Relaxed structures: TiMo2S5Se

In a sheet of TiMo2S5Se, one S atom in 15 (site 1 of 5) was replaced by As, Br or I. All runs used one cell of 27 atoms, in which the atoms and the in-plane lattice relaxed.

A sheet of TiMo2S5Se, relaxed in r2SCAN:
27
Lattice="-9.7526 0 0 4.8763 -8.4939 0 0 0 16.2781" pbc="T T F"
S -8.127 -0.908 6.497
S -4.876 -0.908 6.497
S -1.625 -0.908 6.497
S -4.876 -6.656 6.603
S -1.625 -6.656 6.603
S 1.625 -6.656 6.603
S -6.502 -3.737 6.556
S -3.251 -3.737 6.556
S 0 -3.737 6.556
Mo -8.127 -2.711 8.048
Mo -4.876 -2.711 8.048
Mo -1.625 -2.711 8.048
Ti -3.251 -5.701 8.056
Ti 0 -5.701 8.056
Ti 3.251 -5.701 8.056
Mo -6.502 -0.109 8.089
Mo -3.251 -0.109 8.089
Mo 0 -0.109 8.089
S -6.502 -3.727 9.548
S -3.251 -3.727 9.548
S 0 -3.727 9.548
S -8.127 -0.951 9.648
S -4.876 -0.951 9.648
S -1.625 -0.951 9.648
Se -4.876 -6.645 9.764
Se -1.625 -6.645 9.764
Se 1.625 -6.645 9.764

A sheet of TiMo2S5Se, relaxed in PBEsol:
27
Lattice="-9.5782 0 0 4.7891 -8.379 0 0 0 16.2781" pbc="T T F"
S -6.385 -3.695 6.543
S -3.193 -3.695 6.543
S 0 -3.695 6.543
S -7.982 -0.895 6.504
S -4.789 -0.895 6.504
S -1.596 -0.895 6.504
S -4.789 -6.555 6.588
S -1.596 -6.555 6.588
S 1.596 -6.555 6.588
Ti -3.193 -5.613 8.045
Ti 0 -5.613 8.045
Ti 3.193 -5.613 8.045
Mo -7.982 -2.705 8.048
Mo -4.789 -2.705 8.048
Mo -1.596 -2.705 8.048
Mo -6.385 -0.081 8.092
Mo -3.193 -0.081 8.092
Mo 0 -0.081 8.092
S -6.385 -3.689 9.556
S -3.193 -3.689 9.556
S 0 -3.689 9.556
S -7.982 -0.943 9.645
S -4.789 -0.943 9.645
S -1.596 -0.943 9.645
Se -4.789 -6.547 9.787
Se -1.596 -6.547 9.787
Se 1.596 -6.547 9.787

As substituting for S (site 1 of 5) in a sheet of TiMo2S5Se, 1 in 15, relaxed in r2SCAN:
27
Lattice="-9.7711 0 0 4.8856 -8.4948 0 0 0 16.2781" pbc="T T F"
S -6.516 -3.746 6.536
S -3.255 -3.746 6.536
S -8.152 -0.925 6.475
S -4.886 -0.889 6.533
S -1.619 -0.925 6.475
S -4.886 -6.654 6.587
S -1.619 -6.645 6.606
S 1.619 -6.645 6.606
S 0 -3.752 6.561
Ti -3.258 -5.695 8.035
Ti 3.258 -5.695 8.035
Mo -8.136 -2.714 8.037
Mo -4.886 -2.715 8.014
Mo -1.636 -2.714 8.037
Ti 0 -5.705 8.081
Mo -6.557 -0.116 8.086
Mo -3.214 -0.116 8.086
Mo 0 -0.096 8.069
S -6.517 -3.713 9.53
S -3.254 -3.713 9.53
S 0 -3.72 9.548
S -8.164 -0.963 9.642
S -1.607 -0.963 9.642
Se -4.886 -6.657 9.753
Se -1.643 -6.645 9.776
Se 1.643 -6.645 9.776
As -4.886 -0.93 9.834

As substituting for S (site 1 of 5) in a sheet of TiMo2S5Se, 1 in 15, relaxed in PBEsol:
27
Lattice="-9.5819 0 0 4.7909 -8.3549 0 0 0 16.2781" pbc="T T F"
S -6.382 -3.696 6.527
S -3.2 -3.696 6.527
S 0 -3.702 6.55
S -7.989 -0.897 6.473
S -4.791 -0.874 6.502
S -1.593 -0.897 6.473
S -4.791 -6.53 6.585
S -1.594 -6.531 6.586
S 1.594 -6.531 6.586
Ti -3.191 -5.599 8.041
Ti 3.191 -5.599 8.041
Mo -7.974 -2.681 8.033
Mo -4.791 -2.672 8.006
Mo -1.608 -2.681 8.033
Ti 0 -5.621 8.056
Mo -6.41 -0.104 8.078
Mo -3.172 -0.104 8.078
Mo 0 -0.083 8.073
S 0 -3.675 9.541
S -6.387 -3.648 9.535
S -3.195 -3.648 9.535
S -7.996 -0.949 9.642
S -1.586 -0.949 9.642
Se -4.791 -6.54 9.788
Se -1.605 -6.542 9.803
Se 1.605 -6.542 9.803
As -4.791 -0.911 9.89

Br substituting for S (site 1 of 5) in a sheet of TiMo2S5Se, 1 in 15, relaxed in r2SCAN:
27
Lattice="-9.7611 0 0 4.8806 -8.536 0 0 0 16.2781" pbc="T T F"
S -6.49 -3.755 6.534
S -3.271 -3.755 6.534
S 0 -3.76 6.521
S -8.126 -0.901 6.508
S -1.635 -0.901 6.508
S -4.881 -6.68 6.57
S -1.633 -6.694 6.589
S 1.633 -6.694 6.589
S -4.881 -0.911 6.612
Ti -3.268 -5.74 8.038
Ti 0 -5.734 8.031
Ti 3.268 -5.74 8.038
Mo -8.128 -2.759 8.02
Mo -1.633 -2.759 8.02
Mo -4.881 -2.808 8.055
Mo -6.555 -0.051 8.111
Mo -3.206 -0.051 8.111
Mo 0 -0.068 8.078
S -6.528 -3.769 9.529
S -3.234 -3.769 9.529
S 0 -3.75 9.52
S -8.168 -0.97 9.615
S -1.593 -0.97 9.615
Se -4.881 -6.663 9.761
Se -1.641 -6.637 9.755
Se 1.641 -6.637 9.755
Br -4.881 -0.97 9.88

Br substituting for S (site 1 of 5) in a sheet of TiMo2S5Se, 1 in 15, relaxed in PBEsol:
27
Lattice="-9.6055 0 0 4.8028 -8.4041 0 0 0 16.2781" pbc="T T F"
S -6.388 -3.704 6.529
S -3.217 -3.704 6.529
S 0 -3.709 6.52
S -7.996 -0.886 6.507
S -1.609 -0.886 6.507
S -4.803 -6.575 6.556
S -1.606 -6.586 6.58
S 1.606 -6.586 6.58
S -4.803 -0.895 6.596
Ti -3.218 -5.646 8.03
Ti 0 -5.638 8.031
Ti 3.218 -5.646 8.03
Mo -7.999 -2.728 8.025
Mo -1.607 -2.728 8.025
Mo -4.803 -2.773 8.056
Mo 0 -0.057 8.079
Mo -6.446 -0.041 8.111
Mo -3.159 -0.041 8.111
S -6.423 -3.722 9.539
S -3.182 -3.722 9.539
S 0 -3.699 9.533
S -8.037 -0.955 9.623
S -1.568 -0.955 9.623
Se -4.803 -6.555 9.774
Se -1.617 -6.527 9.768
Se 1.617 -6.527 9.768
Br -4.803 -0.954 9.859

I substituting for S (site 1 of 5) in a sheet of TiMo2S5Se, 1 in 15, relaxed in r2SCAN:
27
Lattice="-9.7934 0 0 4.8967 -8.5606 0 0 0 16.2781" pbc="T T F"
S -4.897 -6.701 6.546
S -6.512 -3.758 6.526
S -3.281 -3.758 6.526
S 0 -3.77 6.514
S -8.147 -0.908 6.503
S -1.646 -0.908 6.503
S -1.631 -6.719 6.585
S 1.631 -6.719 6.585
S -4.897 -0.915 6.65
Ti -3.28 -5.757 8.008
Ti 3.28 -5.757 8.008
Ti 0 -5.746 8.024
Mo -8.16 -2.768 8.012
Mo -1.633 -2.768 8.012
Mo -4.897 -2.831 8.063
Mo 0 -0.067 8.056
Mo -6.591 -0.047 8.123
Mo -3.202 -0.047 8.123
S -6.567 -3.8 9.515
S -3.226 -3.8 9.515
S 0 -3.76 9.511
S -8.219 -0.975 9.605
S -1.574 -0.975 9.605
Se -4.897 -6.677 9.731
Se -1.659 -6.63 9.744
Se 1.659 -6.63 9.744
I -4.897 -0.977 10.092

I substituting for S (site 1 of 5) in a sheet of TiMo2S5Se, 1 in 15, relaxed in PBEsol:
27
Lattice="-9.6367 0 0 4.8183 -8.4267 0 0 0 16.2781" pbc="T T F"
S -4.818 -6.596 6.534
S -6.411 -3.706 6.521
S -3.226 -3.706 6.521
S 0 -3.718 6.515
S -8.017 -0.893 6.5
S -1.619 -0.893 6.5
S -1.604 -6.608 6.576
S 1.604 -6.608 6.576
S -4.818 -0.899 6.632
Ti -3.23 -5.662 8.001
Ti 3.23 -5.662 8.001
Ti 0 -5.65 8.027
Mo -8.03 -2.737 8.018
Mo -1.607 -2.737 8.018
Mo -4.818 -2.797 8.061
Mo 0 -0.056 8.059
Mo -6.483 -0.036 8.119
Mo -3.153 -0.036 8.119
S -6.46 -3.75 9.525
S -3.176 -3.75 9.525
S 0 -3.708 9.526
S -8.086 -0.959 9.614
S -1.551 -0.959 9.614
Se -4.818 -6.569 9.744
Se -1.635 -6.52 9.757
Se 1.635 -6.52 9.757
I -4.818 -0.96 10.065
